Orthorhombic Au3Cd3AlAs from first principles

Au3Cd3AlAs was modelled from Pt3Cd3AlAs (Pmm2; itself made from Ag3Sn by substitution) by replacing Pt by Au.

Method
PBEsol: plane-wave DFT (VASP), gave the structure
SevenNet-0: machine-learned potential, relaxed for itself

Computing times, on virtual CPUs of a shared server
Method | k-points | One run
PBEsol (VASP) | 10×4×8 | 3.4 min on 1 CPU
r2SCAN+rVV10 (VASP) | 10×4×8 | 9.2 min on 6 CPUs
SevenNet-0 | n/a | under 1 s on 1 CPU
One run is the wall time to compute the 8-atom cell from scratch, at fixed geometry with those k-points, plus any analysis of its bands, orbitals and charges, which differs between methods.

The cell's proportions changed by 43% as it relaxed. A machine-learned potential finds that this structure, once disturbed, distorts and gains at least 48 meV per atom. The relaxed crystal lies within 0.1 Å of the higher symmetry Pmmm. In a test of crystals so near a higher symmetry, about one in twenty had stopped over 1 meV per atom short of its minimum. The density of states is a broadened average over interpolated bands, and can be 20% or more from the value at the Fermi level itself.

Structure
Orthorhombic, Pmm2 (No. 25), with a = 2.982 Å, b = 10.062 Å, c = 4.913 Å
Al 1a (0, 0, 0.248)
As 1d (1/2, 1/2, 0.750)
Cd 1b (0, 1/2, 0.250), 2g (0, 0.2489, 0.751)
Au 1c (1/2, 0, 0.748), 2h (1/2, 0.2187, 0.251)

Properties
Formation energy (eV/atom): PBEsol gives −0.096, SevenNet-0 gives −0.124
Volume per atom (Å³): PBEsol gives 18.43, SevenNet-0 gives 19.75
Density of states at E_F (states/eV per atom): PBEsol gives 0.29

It has no band gap in PBEsol.

Stability
At 0 K, SevenNet-0 finds it unstable, with imaginary vibration at the zone centre (down to 30i cm⁻¹).